Relaxed structures: TiGeSi

A uniaxial stress strained TiGeSi along [001]. Positive strain is tensile. Indices refer to the conventional cell of the ordered crystal (F222). The atoms and the rest of the lattice relaxed, so that the only stress is the imposed one.

TiGeSi (F222), -1.5% uniaxial strain along [001], relaxed in PBE (VASP):
{"group": "F222", "cell": {"a": 4.957, "b": 8.481, "c": 8.569}, "sites": [["Ge", "8i", 0.25, 0.0842, 0.25], ["Si", "8f", 0, 0.1673, 0], ["Ti", "4b", 0, 0, 0.5], ["Ti", "4d", 0.25, 0.25, 0.75]]}

TiGeSi (F222), +1.5% uniaxial strain along [001], relaxed in PBE (VASP):
{"group": "F222", "cell": {"a": 4.915, "b": 8.463, "c": 8.83}, "sites": [["Ge", "8i", 0.25, 0.0853, 0.25], ["Si", "8f", 0, 0.1654, 0], ["Ti", "4b", 0, 0, 0.5], ["Ti", "4d", 0.25, 0.25, 0.75]]}

TiGeSi (F222), +3% uniaxial strain along [001], relaxed in PBE (VASP):
{"group": "F222", "cell": {"a": 4.897, "b": 8.457, "c": 8.961}, "sites": [["Ge", "8i", 0.25, 0.0859, 0.25], ["Si", "8f", 0, 0.1645, 0], ["Ti", "4b", 0, 0, 0.5], ["Ti", "4d", 0.25, 0.25, 0.75]]}

TiGeSi (F222), +3% uniaxial strain along [001], other dimensions held, relaxed in PBE (VASP):
{"group": "F222", "cell": {"a": 4.935, "b": 8.471, "c": 8.961}, "sites": [["Ge", "8i", 0.25, 0.0856, 0.25], ["Si", "8f", 0, 0.1648, 0], ["Ti", "4b", 0, 0, 0.5], ["Ti", "4d", 0.25, 0.25, 0.75]]}
